Relaxed structures: LiNbO3

In LiNbO3, one Nb atom in 8 was replaced by V or In. All runs used one cell of 40 atoms, in which the atoms and the lattice relaxed.

V substituting for Nb in LiNbO3 (R-3), 1 in 8, relaxed in HSE06:
{"group": "R3", "cell": {"a": 10.323, "c": 14.293}, "sites": [["Li", "3a", 0, 0, 0.1531], ["Li", "3a", 0, 0, 0.8557], ["Li", "9b", 0.0022, 0.5093, 0.1429], ["Li", "9b", 0.0089, 0.5019, 0.8605], ["Nb", "3a", 0, 0, 0.6419], ["Nb", "9b", 0.1634, 0.3343, 0.6884], ["Nb", "9b", 0.1647, 0.8261, 0.9775], ["O", "9b", 0.0072, 0.6894, 0.0764], ["O", "9b", 0.012, 0.1975, 0.0792], ["O", "9b", 0.0134, 0.1582, 0.7423], ["O", "9b", 0.0207, 0.3494, 0.5906], ["O", "9b", 0.0239, 0.8482, 0.5882], ["O", "9b", 0.1511, 0.6741, 0.5894], ["O", "9b", 0.1545, 0.1438, 0.2561], ["O", "9b", 0.1582, 0.0164, 0.4062], ["V", "3a", 0, 0, 0.3562]]}

V substituting for Nb in LiNbO3 (R-3), 1 in 8, relaxed in PBEsol:
{"group": "R3", "cell": {"a": 10.317, "c": 14.169}, "sites": [["Li", "3a", 0, 0, 0.1516], ["Li", "3a", 0, 0, 0.8556], ["Li", "9b", 0.0017, 0.5059, 0.1431], ["Li", "9b", 0.0061, 0.5024, 0.8594], ["Nb", "3a", 0, 0, 0.642], ["Nb", "9b", 0.1647, 0.3344, 0.6888], ["Nb", "9b", 0.1659, 0.8272, 0.9773], ["O", "9b", 0.0087, 0.6893, 0.0779], ["O", "9b", 0.0124, 0.1966, 0.08], ["O", "9b", 0.0125, 0.1574, 0.7435], ["O", "9b", 0.0209, 0.3478, 0.5892], ["O", "9b", 0.0228, 0.8464, 0.5875], ["O", "9b", 0.152, 0.6745, 0.5886], ["O", "9b", 0.1533, 0.1437, 0.2556], ["O", "9b", 0.1599, 0.0164, 0.4074], ["V", "3a", 0, 0, 0.3559]]}

V substituting for Nb in LiNbO3 (R-3), 1 in 8, relaxed in r2SCAN:
{"group": "R3", "cell": {"a": 10.344, "c": 14.208}, "sites": [["Li", "3a", 0, 0, 0.1518], ["Li", "3a", 0, 0, 0.8554], ["Li", "9b", 0.002, 0.5069, 0.1432], ["Li", "9b", 0.0065, 0.5023, 0.8594], ["Nb", "3a", 0, 0, 0.6412], ["Nb", "9b", 0.1643, 0.3344, 0.6894], ["Nb", "9b", 0.1656, 0.8269, 0.9767], ["O", "9b", 0.0082, 0.6891, 0.0777], ["O", "9b", 0.012, 0.1961, 0.0799], ["O", "9b", 0.0124, 0.1578, 0.7433], ["O", "9b", 0.0204, 0.3478, 0.5896], ["O", "9b", 0.0225, 0.8464, 0.5875], ["O", "9b", 0.152, 0.6742, 0.5887], ["O", "9b", 0.1538, 0.1442, 0.2556], ["O", "9b", 0.1593, 0.016, 0.4074], ["V", "3a", 0, 0, 0.3565]]}

V substituting for Nb in LiNbO3 (R-3), 1 in 8, relaxed in r2SCAN+D3(BJ)-ATM:
{"group": "R3", "cell": {"a": 10.314, "c": 14.107}, "sites": [["Li", "3a", 0, 0, 0.1511], ["Li", "3a", 0, 0, 0.8556], ["Li", "9b", 0.0019, 0.5061, 0.1431], ["Li", "9b", 0.0057, 0.5022, 0.8591], ["Nb", "3a", 0, 0, 0.6409], ["Nb", "9b", 0.1645, 0.3344, 0.6897], ["Nb", "9b", 0.1658, 0.827, 0.9765], ["O", "9b", 0.0086, 0.6887, 0.0782], ["O", "9b", 0.0117, 0.1575, 0.7437], ["O", "9b", 0.0123, 0.1955, 0.0803], ["O", "9b", 0.02, 0.347, 0.5891], ["O", "9b", 0.0219, 0.8456, 0.5872], ["O", "9b", 0.1526, 0.6744, 0.5883], ["O", "9b", 0.1534, 0.1445, 0.2553], ["O", "9b", 0.1596, 0.0158, 0.408], ["V", "3a", 0, 0, 0.3567]]}

In substituting for Nb in LiNbO3 (R-3), 1 in 8, spin-polarized, relaxed in HSE06:
{"group": "R3", "cell": {"a": 10.442, "c": 14.402}, "sites": [["In", "3a", 0, 0, 0.3465], ["Li", "3a", 0, 0, 0.1369], ["Li", "3a", 0, 0, 0.8572], ["Li", "9b", 0.0003, 0.5084, 0.1433], ["Li", "9b", 0.0008, 0.491, 0.8581], ["Nb", "3a", 0, 0, 0.6434], ["Nb", "9b", 0.0019, 0.4916, 0.3549], ["Nb", "9b", 0.0047, 0.5123, 0.6442], ["O", "9b", 0.0106, 0.1571, 0.7427], ["O", "9b", 0.0115, 0.1921, 0.0782], ["O", "9b", 0.0211, 0.6681, 0.7403], ["O", "9b", 0.0213, 0.3539, 0.5923], ["O", "9b", 0.0305, 0.8548, 0.5892], ["O", "9b", 0.1588, 0.6802, 0.5895], ["O", "9b", 0.1685, 0.1567, 0.255], ["O", "9b", 0.1696, 0.4753, 0.0842]]}

In substituting for Nb in LiNbO3 (R-3), 1 in 8, spin-polarized, relaxed in PBEsol:
{"group": "R3", "cell": {"a": 10.436, "c": 14.219}, "sites": [["In", "3a", 0, 0, 0.3538], ["Li", "3a", 0, 0, 0.1477], ["Li", "3a", 0, 0, 0.858], ["Li", "9b", 0.0013, 0.4976, 0.1418], ["Li", "9b", 0.1676, 0.3384, 0.1904], ["Nb", "3a", 0, 0, 0.6439], ["Nb", "9b", 0.0011, 0.5027, 0.644], ["Nb", "9b", 0.0017, 0.4982, 0.3547], ["O", "9b", 0.0026, 0.6857, 0.0765], ["O", "9b", 0.0103, 0.1923, 0.079], ["O", "9b", 0.0122, 0.1567, 0.7432], ["O", "9b", 0.0255, 0.352, 0.5877], ["O", "9b", 0.0266, 0.8508, 0.5879], ["O", "9b", 0.1579, 0.6776, 0.5911], ["O", "9b", 0.1647, 0.1528, 0.2535], ["O", "9b", 0.1676, 0.4709, 0.0822]]}

In substituting for Nb in LiNbO3 (R-3), 1 in 8, spin-polarized, relaxed in r2SCAN:
{"group": "R3", "cell": {"a": 10.457, "c": 14.281}, "sites": [["In", "3a", 0, 0, 0.3503], ["Li", "3a", 0, 0, 0.1435], ["Li", "3a", 0, 0, 0.8572], ["Li", "9b", 0.1637, 0.3362, 0.1909], ["Li", "9b", 0.1642, 0.8308, 0.4764], ["Nb", "3a", 0, 0, 0.6427], ["Nb", "9b", 0.0016, 0.4949, 0.3555], ["Nb", "9b", 0.0026, 0.5072, 0.6434], ["O", "9b", 0.0007, 0.6856, 0.0756], ["O", "9b", 0.0108, 0.1567, 0.7432], ["O", "9b", 0.0112, 0.1922, 0.0791], ["O", "9b", 0.023, 0.3524, 0.5895], ["O", "9b", 0.0276, 0.8518, 0.588], ["O", "9b", 0.1584, 0.6788, 0.5898], ["O", "9b", 0.1655, 0.1546, 0.2541], ["O", "9b", 0.1686, 0.4732, 0.0833]]}

In substituting for Nb in LiNbO3 (R-3), 1 in 8, spin-polarized, relaxed in r2SCAN+D3(BJ)-ATM:
{"group": "R3", "cell": {"a": 10.428, "c": 14.18}, "sites": [["In", "3a", 0, 0, 0.3507], ["Li", "3a", 0, 0, 0.1437], ["Li", "3a", 0, 0, 0.8569], ["Li", "9b", 0.1643, 0.3362, 0.191], ["Li", "9b", 0.1645, 0.8309, 0.4765], ["Nb", "3a", 0, 0, 0.6423], ["Nb", "9b", 0.0015, 0.495, 0.3558], ["Nb", "9b", 0.0024, 0.507, 0.6431], ["O", "9b", 0.0012, 0.6852, 0.0761], ["O", "9b", 0.0102, 0.1564, 0.7436], ["O", "9b", 0.0114, 0.1917, 0.0794], ["O", "9b", 0.0225, 0.3517, 0.589], ["O", "9b", 0.027, 0.8509, 0.5876], ["O", "9b", 0.1589, 0.6789, 0.5894], ["O", "9b", 0.165, 0.1549, 0.2536], ["O", "9b", 0.1679, 0.4731, 0.0836]]}
